Relaxed structures: PtSeTe

One point defect at a time was put into PtSeTe: Te vacancy; Pt vacancy; Se-on-Pt antisite. The perfect cell has 27 atoms. Its lattice was held, and the atoms relaxed.

A neutral Te vacancy in PtSeTe (P3m1), 27-atom cell, relaxed in PBEsol (VASP):
{"group": "R3m", "cell": {"a": 11.741, "c": 14.8}, "sites": [["Pt", "9b", 0.1096, 0.2193, 0.0056], ["Pt", "9b", 0.1098, 0.5549, 0.3349], ["Pt", "9b", 0.1111, 0.2221, 0.3372], ["Se", "9b", 0.2163, 0.1081, 0.0826], ["Se", "9b", 0.2169, 0.1085, 0.4226], ["Se", "9b", 0.2206, 0.1103, 0.7513], ["Te", "3a", 0, 0, 0.2441], ["Te", "3a", 0, 0, 0.571], ["Te", "18c", 0.0018, 0.3304, 0.912]]}

A neutral Pt vacancy in PtSeTe (P3m1), 27-atom cell, relaxed in PBEsol (VASP):
{"group": "R3m", "cell": {"a": 11.741, "c": 14.8}, "sites": [["Pt", "3a", 0, 0, 0.1135], ["Pt", "3a", 0, 0, 0.7818], ["Pt", "18c", 0.0002, 0.3342, 0.1137], ["Se", "9b", 0.1006, 0.5503, 0.1996], ["Se", "9b", 0.1084, 0.5542, 0.5327], ["Se", "9b", 0.1111, 0.5556, 0.8622], ["Te", "9b", 0.2176, 0.1088, 0.3566], ["Te", "9b", 0.2208, 0.1104, 0.688], ["Te", "9b", 0.2213, 0.4425, 0.6858]]}

A neutral Se-on-Pt antisite in PtSeTe (P3m1), 27-atom cell, relaxed in PBEsol (VASP):
{"group": "R3m", "cell": {"a": 11.741, "c": 14.8}, "sites": [["Pt", "3a", 0, 0, 0.1168], ["Pt", "3a", 0, 0, 0.7794], ["Pt", "18c", 0.0006, 0.3326, 0.7807], ["Se", "3a", 0, 0, 0.448], ["Se", "9b", 0.0929, 0.5464, 0.2042], ["Se", "9b", 0.111, 0.5555, 0.5308], ["Se", "9b", 0.1111, 0.2221, 0.1982], ["Te", "9b", 0.2172, 0.4344, 0.0166], ["Te", "9b", 0.2206, 0.1103, 0.0209], ["Te", "9b", 0.2214, 0.1107, 0.6865]]}
